Relaxed structures: Pb8S5Se3

One point defect at a time was put into Pb8S5Se3: S vacancy (site 1 of 3); Se interstitial; H interstitial. The perfect cell has 32 atoms. Its lattice was held, and the atoms relaxed.

Pb8S5Se3 (P-1), relaxed in r2SCAN:
{"group": "P-1", "cell": {"a": 4.278, "b": 9.567, "c": 11.318, "alpha": 85.15, "beta": 79.1, "gamma": 77.08}, "sites": [["Pb", "2i", 0.0597, 0.0652, 0.8158], ["Pb", "2i", 0.1882, 0.1808, 0.4433], ["Pb", "2i", 0.3143, 0.3133, 0.058], ["Pb", "2i", 0.4386, 0.4313, 0.6922], ["S", "1d", 0.5, 0, 0], ["S", "2i", 0.127, 0.6223, 0.1232], ["S", "2i", 0.3772, 0.8758, 0.3703], ["Se", "1g", 0, 0.5, 0.5], ["Se", "2i", 0.2498, 0.752, 0.7486]]}

A neutral S vacancy (site 1 of 3) in Pb8S5Se3 (P-1), 32-atom cell, relaxed in r2SCAN:
{"group": "P-1", "cell": {"a": 8.557, "b": 9.567, "c": 11.318, "alpha": 90.0, "beta": 79.1, "gamma": 77.08}, "sites": [["Pb", "2i", 0.0629, 0.6874, 0.0587], ["Pb", "2i", 0.0648, 0.1808, 0.5553], ["Pb", "2i", 0.1853, 0.5673, 0.6936], ["Pb", "2i", 0.1934, 0.0649, 0.1798], ["Pb", "2i", 0.3146, 0.9336, 0.8195], ["Pb", "2i", 0.3152, 0.432, 0.3073], ["Pb", "2i", 0.4331, 0.8199, 0.4446], ["Pb", "2i", 0.4365, 0.3087, 0.9439], ["S", "1a", 0, 0, 0], ["S", "2i", 0.1211, 0.8759, 0.6352], ["S", "2i", 0.1248, 0.3778, 0.1228], ["S", "2i", 0.3764, 0.6174, 0.8787], ["S", "2i", 0.3765, 0.1249, 0.3682], ["Se", "1g", 0, 0.5, 0.5], ["Se", "1h", 0.5, 0.5, 0.5], ["Se", "2i", 0.2487, 0.7551, 0.2519], ["Se", "2i", 0.2535, 0.2439, 0.7496]]}

A neutral S vacancy (site 1 of 3) in Pb8S5Se3 (P-1), 32-atom cell, relaxed in PBEsol:
{"group": "P-1", "cell": {"a": 8.453, "b": 9.452, "c": 11.18, "alpha": 90.0, "beta": 100.9, "gamma": 102.92}, "sites": [["Pb", "2i", 0.062, 0.3122, 0.9404], ["Pb", "2i", 0.0649, 0.819, 0.4454], ["Pb", "2i", 0.1852, 0.4347, 0.3062], ["Pb", "2i", 0.191, 0.9337, 0.8193], ["Pb", "2i", 0.3145, 0.0698, 0.1797], ["Pb", "2i", 0.3148, 0.5673, 0.6926], ["Pb", "2i", 0.4323, 0.1792, 0.5539], ["Pb", "2i", 0.4356, 0.6881, 0.0573], ["S", "1a", 0, 0, 0], ["S", "2i", 0.1194, 0.1222, 0.3584], ["S", "2i", 0.1243, 0.6215, 0.8774], ["S", "2i", 0.3758, 0.3876, 0.1211], ["S", "2i", 0.3769, 0.8751, 0.6318], ["Se", "1g", 0, 0.5, 0.5], ["Se", "1h", 0.5, 0.5, 0.5], ["Se", "2i", 0.248, 0.245, 0.7472], ["Se", "2i", 0.2549, 0.7591, 0.2522]]}

A neutral Se interstitial in Pb8S5Se3 (P-1), 32-atom cell, relaxed in r2SCAN:
33
Lattice="0 -8.5569 0 9.3248 -2.1392 -0.0001 0.4907 2.1392 11.1028" pbc="T T T"
Pb 2.965 -2.108 0.599
Pb 2.883 -6.426 0.651
S 5.872 -6.437 1.442
S 5.867 -2.147 1.521
Pb 8.73 -6.078 1.842
Pb 8.804 -2.343 1.784
Se 2.482 -4.286 2.745
Se 2.444 -0.019 2.757
S 8.844 -8.496 3.053
Pb 5.313 -8.541 3.411
Pb 5.385 -4.254 3.466
S 8.366 -4.383 4.118
Pb 1.944 -6.364 4.856
Pb 1.957 -2.146 4.886
Se 7.894 -8.555 5.033
Se 4.819 -6.396 5.607
Se 4.899 -2.201 5.628
Pb 7.941 -6.103 6.411
Pb 7.952 -2.441 6.463
S 1.476 -4.217 6.876
S 1.473 -0.124 6.952
Pb 4.322 -4.27 7.694
Pb 4.382 0.02 7.669
Se 7.365 -0.051 8.336
Se 7.3 -4.282 8.703
Pb 1.038 -6.379 8.942
Pb 1.092 -2.136 9.019
S 4.004 -6.458 9.756
S 3.968 -2.135 9.755
Pb 6.72 -2.063 10.494
Pb 6.835 -6.453 10.602
S 0.67 0.062 10.77
S 0.559 -4.421 11.017

A neutral Se interstitial in Pb8S5Se3 (P-1), 32-atom cell, relaxed in PBEsol:
33
Lattice="0 -8.4531 0 9.2123 -2.1133 0 0.4849 2.1133 10.9679" pbc="T T T"
Pb 2.934 -2.098 0.604
Pb 2.866 -6.348 0.65
S 5.792 -6.313 1.394
S 5.785 -2.145 1.51
Pb 8.658 -6.028 1.764
Pb 8.696 -2.404 1.796
Se 2.417 -4.199 2.709
Se 2.434 -0.02 2.736
S 8.687 -8.435 2.95
Pb 5.3 -8.449 3.397
Pb 5.312 -4.231 3.423
S 8.26 -4.248 4.046
Pb 1.868 -6.323 4.819
Pb 1.934 -2.119 4.829
Se 7.873 -8.465 5.011
Se 4.77 -6.328 5.537
Se 4.854 -2.139 5.545
Pb 7.793 -6.013 6.342
Pb 7.843 -2.454 6.379
S 1.465 -4.182 6.8
S 1.464 -0.044 6.855
Pb 4.271 -4.228 7.62
Pb 4.315 0.007 7.59
Se 7.288 -8.443 8.19
Se 7.212 -4.25 8.622
Pb 1.036 -6.293 8.819
Pb 1.072 -2.162 8.911
S 3.945 -6.34 9.629
S 3.923 -2.114 9.637
Pb 6.66 -2.031 10.383
Pb 6.77 -6.408 10.491
S 0.644 0.039 10.616
S 0.536 -4.267 10.909

A neutral H interstitial in Pb8S5Se3 (P-1), 32-atom cell, relaxed in r2SCAN:
33
Lattice="0 -8.5569 0 9.3248 -2.1392 -0.0001 0.4907 2.1392 11.1028" pbc="T T T"
Pb 2.897 -6.424 0.617
Pb 2.892 -2.173 0.617
S 5.818 -6.443 1.348
S 5.816 -2.171 1.332
Pb 8.687 -2.268 1.93
Pb 8.798 -6.412 1.987
Se 2.404 -4.292 2.785
Se 2.312 0.007 2.78
Pb 5.123 -8.647 3.254
Pb 5.445 -4.333 3.428
S 8.474 -8.618 4.086
S 8.328 -4.287 4.102
H 7.256 -8.14 4.464
Pb 1.891 -2.153 4.909
Pb 2.087 -6.383 5.044
Se 4.976 -6.47 5.535
Se 4.902 -2.154 5.522
Pb 7.933 -2.194 6.214
Pb 7.992 -6.303 6.343
S 1.49 -4.288 7.013
S 1.47 -0.008 6.99
Pb 4.376 -4.299 7.676
Pb 4.388 -0.031 7.68
Se 7.383 -4.277 8.321
Se 7.382 -0.012 8.303
Pb 1.017 -6.435 9.049
Pb 1.039 -2.151 9.07
S 3.937 -6.431 9.719
S 3.941 -2.158 9.723
Pb 6.834 -6.44 10.464
Pb 6.793 -2.154 10.462
S 9.786 -6.425 11.089
S 9.793 -2.173 11.089

A neutral H interstitial in Pb8S5Se3 (P-1), 32-atom cell, relaxed in PBEsol:
33
Lattice="0 -8.4531 0 9.2123 -2.1133 0 0.4849 2.1133 10.9679" pbc="T T T"
Pb 2.865 -6.345 0.608
Pb 2.854 -2.143 0.614
S 5.751 -6.369 1.337
S 5.733 -2.147 1.319
Pb 8.571 -2.218 1.913
Pb 8.678 -6.33 1.969
Se 2.259 0.013 2.746
Se 2.376 -4.247 2.757
Pb 5.058 -8.538 3.21
Pb 5.373 -4.275 3.376
S 8.379 -8.501 4.049
S 8.235 -4.24 4.051
H 7.119 -8.04 4.402
Pb 1.87 -2.127 4.861
Pb 2.064 -6.31 4.984
Se 4.941 -6.406 5.465
Se 4.853 -2.128 5.457
Pb 7.839 -2.165 6.13
Pb 7.908 -6.236 6.24
S 1.48 -4.234 6.93
S 1.455 -0.015 6.908
Pb 4.332 -4.25 7.58
Pb 4.333 -0.032 7.593
Se 7.294 -4.225 8.229
Se 7.296 -0.016 8.201
Pb 1.01 -6.355 8.946
Pb 1.031 -2.123 8.96
S 3.895 -6.357 9.604
S 3.896 -2.135 9.603
Pb 6.756 -6.363 10.329
Pb 6.725 -2.127 10.328
S 9.669 -2.14 10.949
S 9.667 -6.355 10.958
